Relaxed structures: Ba2Cu2Cd2S5

In Ba2Cu2Cd2S5, one Cu atom in 6 was replaced by Ni, Zn or Ag. All runs used one cell of 33 atoms, in which the atoms and the lattice relaxed.

Ba2Cu2Cd2S5 (C2/m), relaxed in r2SCAN:
{"group": "C2/m", "cell": {"a": 14.719, "b": 4.102, "c": 9.206, "beta": 113.6}, "sites": [["Ba", "4i", 0.1703, 0.5, 0.1963], ["Cd", "4i", 0.0503, 0, 0.7573], ["Cu", "4i", 0.1242, 0.5, 0.5467], ["S", "2a", 0, 0, 0], ["S", "4i", 0.1285, 0, 0.441], ["S", "4i", 0.163, 0.5, 0.8147]]}

Ba2Cu2Cd2S5 (C2/m), relaxed in r2SCAN+rVV10:
{"group": "C2/m", "cell": {"a": 14.579, "b": 4.089, "c": 9.118, "beta": 113.56}, "sites": [["Ba", "4i", 0.17, 0.5, 0.1971], ["Cd", "4i", 0.0511, 0, 0.7563], ["Cu", "4i", 0.1219, 0.5, 0.5484], ["S", "2a", 0, 0, 0], ["S", "4i", 0.1289, 0, 0.4435], ["S", "4i", 0.1649, 0.5, 0.8196]]}

Ni substituting for Cu in Ba2Cu2Cd2S5 (C2/m), 1 in 6, spin-polarized, relaxed in r2SCAN:
33
Lattice="-3.7024 0 8.3815 -7.3713 -6.1595 -0.0095 7.3713 -6.1595 0.0095" pbc="T T T"
S -3.091 -10.272 1.532
S -3.091 -6.154 1.532
Ba -5.591 -8.213 1.639
Ba -5.598 -4.101 1.648
S -3.117 -2.053 1.589
Ba 1.773 -6.165 1.657
Cd -1.656 -8.213 2.022
Cd 5.721 -6.167 2.065
Cd -1.651 -4.099 2.056
S 0.235 -8.213 3.707
S -7.102 -6.159 3.699
S 0.269 -4.107 3.709
Cu -3.472 -10.252 3.796
Cu -3.472 -6.173 3.796
Ni -3.429 -2.053 3.832
Cu -0.221 -10.268 4.584
Cu -0.221 -6.157 4.584
S 3.467 -6.17 4.636
S -3.904 -4.095 4.627
Cu -0.299 -2.053 4.573
S -3.957 -8.213 4.676
Cd -2.054 -8.213 6.348
Cd -9.418 -6.17 6.344
Cd -2.047 -4.096 6.354
Ba -5.487 -6.162 6.712
Ba 1.885 -4.104 6.722
Ba 1.855 -8.213 6.754
S -0.612 -10.267 6.851
S -0.612 -6.159 6.851
S -0.595 -2.053 6.863
S -3.709 -8.213 8.374
S 3.65 -6.164 8.377
S -3.721 -4.101 8.368

Ni substituting for Cu in Ba2Cu2Cd2S5 (C2/m), 1 in 6, spin-polarized, relaxed in PBEsol:
33
Lattice="-3.6382 0 8.2221 -7.243 -6.081 -0.009 7.243 -6.081 0.009" pbc="T T T"
S 4.13 -8.108 1.533
S -3.06 -6.069 1.457
S 4.183 -4.066 1.466
Ba -5.51 -8.108 1.615
Ba 1.718 -6.085 1.629
Ba -5.525 -4.05 1.62
Cd -1.651 -8.108 1.988
Cd -1.65 -4.031 2.046
Cd 5.593 -6.104 2.055
S 0.244 -8.108 3.646
S -6.957 -6.083 3.647
Cu -3.39 -10.132 3.707
Cu -3.39 -6.084 3.707
S 0.286 -4.052 3.656
Ni -3.332 -2.027 3.744
Cu -0.243 -10.138 4.518
Cu -0.243 -6.078 4.518
S 3.412 -6.11 4.519
S -3.831 -4.025 4.51
Cu -0.352 -2.027 4.51
S -3.9 -8.108 4.567
Cd -1.992 -8.108 6.208
Cd -9.229 -6.101 6.217
Cd -1.986 -4.034 6.226
Ba 1.846 -8.108 6.599
Ba -5.373 -6.081 6.571
Ba 1.87 -4.054 6.58
S -7.786 -8.108 6.786
S -0.575 -6.079 6.771
S -7.818 -4.056 6.762
S -3.647 -8.108 8.207
S 3.579 -6.09 8.216
S -3.664 -4.045 8.207

Ni substituting for Cu in Ba2Cu2Cd2S5 (C2/m), 1 in 6, spin-polarized, relaxed in r2SCAN+rVV10:
33
Lattice="-3.6607 0 8.3035 -7.299 -6.141 -0.0141 7.299 -6.141 0.0141" pbc="T T T"
S -3.069 -10.242 1.477
S -3.069 -6.134 1.477
S -3.101 -2.047 1.537
Ba -5.542 -8.188 1.63
Ba 1.747 -6.144 1.647
Ba -5.552 -4.091 1.632
Cd -1.653 -8.188 2.009
Cd -1.649 -4.084 2.046
Cd 5.65 -6.151 2.06
Cu -3.392 -10.222 3.748
S 0.235 -8.188 3.692
Cu -3.392 -6.154 3.748
S -7.032 -6.141 3.682
S 0.267 -4.094 3.696
Ni -3.349 -2.047 3.787
Cu -0.355 -2.047 4.539
Cu -0.256 -10.237 4.553
S -3.912 -8.188 4.61
S 3.443 -6.152 4.578
Cu -0.256 -6.139 4.553
S -3.856 -4.083 4.564
Cd -2.014 -8.188 6.279
Cd -9.305 -6.152 6.278
Cd -2.006 -4.083 6.292
Ba -5.421 -6.143 6.64
Ba 1.849 -8.188 6.686
Ba 1.878 -4.092 6.654
S -0.592 -10.236 6.826
S -7.871 -8.188 6.825
S -0.592 -6.14 6.826
S -3.667 -8.188 8.294
S 3.619 -6.147 8.306
S -3.68 -4.088 8.291

Zn substituting for Cu in Ba2Cu2Cd2S5 (C2/m), 1 in 6, relaxed in r2SCAN:
33
Lattice="-3.7262 0 8.413 -7.3891 -6.1568 0.0033 7.3891 -6.1568 -0.0033" pbc="T T T"
S 0.006 -8.209 0.006
S -3.084 -10.271 1.58
Ba 1.786 -6.152 1.647
S -3.084 -6.147 1.58
S -3.11 -2.052 1.572
Ba -5.6 -8.209 1.675
Ba -5.603 -4.11 1.65
Cd -1.643 -8.209 2.035
Cd 5.801 -6.136 1.965
Cd -1.589 -4.126 1.968
S 0.264 -8.209 3.702
S -7.157 -6.178 3.739
S 0.232 -4.083 3.735
Cu -3.55 -10.255 3.821
Cu -3.55 -6.163 3.821
Zn -2.995 -2.052 3.972
Cu -0.191 -10.262 4.575
Cu -0.191 -6.156 4.575
S -3.996 -8.209 4.709
S 3.307 -6.133 4.685
S -4.082 -4.129 4.688
Cu -0.603 -2.052 4.66
Cd -9.441 -6.227 6.288
Cd -2.052 -4.035 6.284
Cd -2.089 -8.209 6.374
S -0.662 -10.282 6.831
Ba 1.808 -8.209 6.777
Ba -5.527 -6.174 6.757
S -0.662 -6.137 6.831
Ba 1.862 -4.088 6.754
S -7.931 -8.209 7.03
S -3.704 -4.087 8.369
S -3.704 -0.018 8.369

Zn substituting for Cu in Ba2Cu2Cd2S5 (C2/m), 1 in 6, relaxed in PBEsol:
33
Lattice="-3.6773 0 8.2857 -7.2616 -6.0813 0.0168 7.2616 -6.0813 -0.0168" pbc="T T T"
S 0.004 -8.108 0.009
S -3.055 -10.144 1.527
S -3.055 -6.072 1.527
S -3.081 -2.027 1.518
Ba 1.739 -6.076 1.622
Ba -5.522 -4.059 1.639
Ba -5.52 -8.108 1.662
Cd 5.686 -6.063 1.925
Cd -1.575 -4.073 1.942
Cd -1.631 -8.108 2.022
Cu -3.501 -10.128 3.75
S 0.283 -8.108 3.652
S -7.015 -6.105 3.701
Cu -3.501 -6.089 3.75
S 0.247 -4.03 3.685
Zn -2.968 -2.027 3.905
Cu -0.189 -10.135 4.525
Cu -0.189 -6.081 4.525
S -3.962 -8.108 4.637
S 3.203 -6.053 4.597
S -4.058 -4.083 4.614
Cu -0.561 -2.027 4.601
Cd -9.277 -6.152 6.18
Cd -2.015 -3.983 6.163
Cd -2.05 -8.108 6.268
Ba 1.828 -4.035 6.642
Ba 1.775 -8.108 6.67
Ba -5.434 -6.1 6.659
S -0.646 -10.159 6.759
S -0.646 -6.058 6.759
S -7.79 -8.108 6.963
S -3.65 -4.038 8.237
S -3.65 -0.016 8.237

Zn substituting for Cu in Ba2Cu2Cd2S5 (C2/m), 1 in 6, relaxed in r2SCAN+rVV10:
33
Lattice="-3.6932 0 8.3368 -7.3281 -6.1343 0.0014 7.3281 -6.1343 -0.0014" pbc="T T T"
S 0.005 -8.179 0.006
S -3.065 -10.235 1.529
S -3.065 -6.123 1.529
S -3.093 -2.045 1.535
Ba 1.766 -6.129 1.634
Ba -5.562 -4.095 1.636
Ba -5.555 -8.179 1.664
Cd -1.642 -8.179 2.025
Cd 5.744 -6.114 1.955
Cd -1.584 -4.11 1.956
S 0.26 -8.179 3.689
S -7.091 -6.154 3.718
S 0.237 -4.07 3.717
Cu -3.482 -10.222 3.777
Cu -3.482 -6.137 3.777
Zn -2.975 -2.045 3.931
Cu -0.226 -10.226 4.547
Cu -0.226 -6.133 4.547
S -3.958 -8.179 4.648
S 3.269 -6.11 4.627
S -4.059 -4.114 4.629
Cu -0.591 -2.045 4.625
Cd -9.352 -6.207 6.217
Cd -2.024 -4.017 6.216
Cd -2.055 -8.179 6.308
Ba 1.797 -8.179 6.716
Ba -5.473 -6.15 6.693
Ba 1.855 -4.074 6.692
S -0.649 -10.247 6.808
S -0.649 -6.111 6.808
S -7.852 -8.179 6.987
S -3.668 -4.069 8.29
S -3.668 -0.021 8.29

Ag substituting for Cu in Ba2Cu2Cd2S5 (C2/m), 1 in 6, relaxed in r2SCAN:
33
Lattice="-3.7302 0 8.4947 -7.3267 -6.2055 0.0343 7.3267 -6.2055 -0.0343" pbc="T T T"
S 0.01 -8.274 0.029
S 4.251 -8.274 1.354
S -3.088 -10.329 1.605
S -3.088 -6.219 1.605
Ba -5.586 -8.274 1.705
Ba 1.771 -6.207 1.697
Ba -5.555 -4.135 1.732
Cd 5.668 -6.211 1.954
Cd -1.658 -4.132 1.988
Cd -1.634 -8.274 2.08
S 0.182 -4.13 3.732
S 0.258 -8.274 3.76
S -7.145 -6.213 3.767
Cu -3.518 -10.266 3.854
Cu -3.518 -6.282 3.854
Ag -3.167 -2.068 3.957
Cu -0.215 -10.347 4.629
Cu -0.215 -6.201 4.629
Cu -0.291 -2.069 4.615
S -3.996 -8.274 4.795
S 3.304 -6.056 4.759
S -4.022 -4.287 4.794
Cd -2.095 -4.18 6.437
Cd -2.091 -8.274 6.472
Cd -9.422 -6.162 6.471
Ba 1.856 -8.274 6.769
Ba 1.814 -4.115 6.828
S -0.634 -10.333 6.891
Ba -5.513 -6.227 6.862
S -0.634 -6.215 6.891
S -0.698 -2.068 6.88
S -11.037 -6.189 8.527
S -3.71 -4.153 8.493

Ag substituting for Cu in Ba2Cu2Cd2S5 (C2/m), 1 in 6, relaxed in PBEsol:
33
Lattice="-3.6757 0 8.3522 -7.204 -6.126 0.0406 7.204 -6.126 -0.0406" pbc="T T T"
S 0.006 -8.168 0.032
S 4.155 -8.168 1.284
S -3.053 -10.201 1.547
S -3.053 -6.136 1.547
Ba -5.502 -8.168 1.68
Ba 1.728 -6.129 1.665
Ba -5.476 -4.081 1.705
Cd 5.559 -6.138 1.932
Cd -1.645 -4.072 1.972
Cd -1.626 -8.168 2.064
S 0.274 -8.168 3.703
S -6.993 -6.133 3.72
S 0.211 -4.077 3.679
Cu -3.478 -10.138 3.775
Cu -3.478 -6.198 3.775
Ag -3.124 -2.042 3.854
Cu -0.196 -10.215 4.574
Cu -0.196 -6.121 4.574
Cu -0.287 -2.042 4.558
S -3.966 -8.168 4.711
S 3.215 -5.993 4.657
S -3.989 -4.217 4.698
Cd -9.257 -6.089 6.347
Cd -2.053 -4.121 6.306
Cd -2.052 -8.168 6.35
Ba 1.837 -8.168 6.644
Ba 1.787 -4.063 6.711
S -0.615 -10.202 6.813
Ba -5.417 -6.147 6.752
S -0.615 -6.134 6.813
S -0.671 -2.042 6.808
S -3.657 -4.099 8.349
S -10.861 -6.111 8.389

Ag substituting for Cu in Ba2Cu2Cd2S5 (C2/m), 1 in 6, relaxed in r2SCAN+rVV10:
33
Lattice="-3.692 0 8.4117 -7.2591 -6.1863 0.0307 7.2591 -6.1863 -0.0307" pbc="T T T"
S 0.007 -8.248 0.031
S 4.198 -8.248 1.316
S -3.066 -10.299 1.547
S -3.066 -6.198 1.547
Ba -5.537 -8.248 1.688
Ba 1.749 -6.189 1.685
Ba -5.51 -4.122 1.716
Cd 5.602 -6.194 1.941
Cd -1.657 -4.117 1.972
Cd -1.635 -8.248 2.066
S 0.25 -8.248 3.742
S -7.079 -6.192 3.745
S 0.18 -4.118 3.714
Cu -3.446 -10.236 3.804
Cu -3.446 -6.261 3.804
Ag -3.096 -2.062 3.915
Cu -0.25 -10.315 4.597
Cu -0.25 -6.182 4.597
Cu -0.295 -2.062 4.588
S -3.956 -8.248 4.727
S 3.273 -6.04 4.693
S -3.986 -4.271 4.724
Cd -2.055 -8.248 6.402
Cd -9.318 -6.146 6.391
Cd -2.059 -4.165 6.361
Ba 1.851 -8.248 6.696
Ba -5.452 -6.208 6.791
Ba 1.807 -4.102 6.76
S -0.618 -10.302 6.868
S -0.618 -6.195 6.868
S -0.678 -2.062 6.856
S -10.933 -6.172 8.44
S -3.674 -4.139 8.409
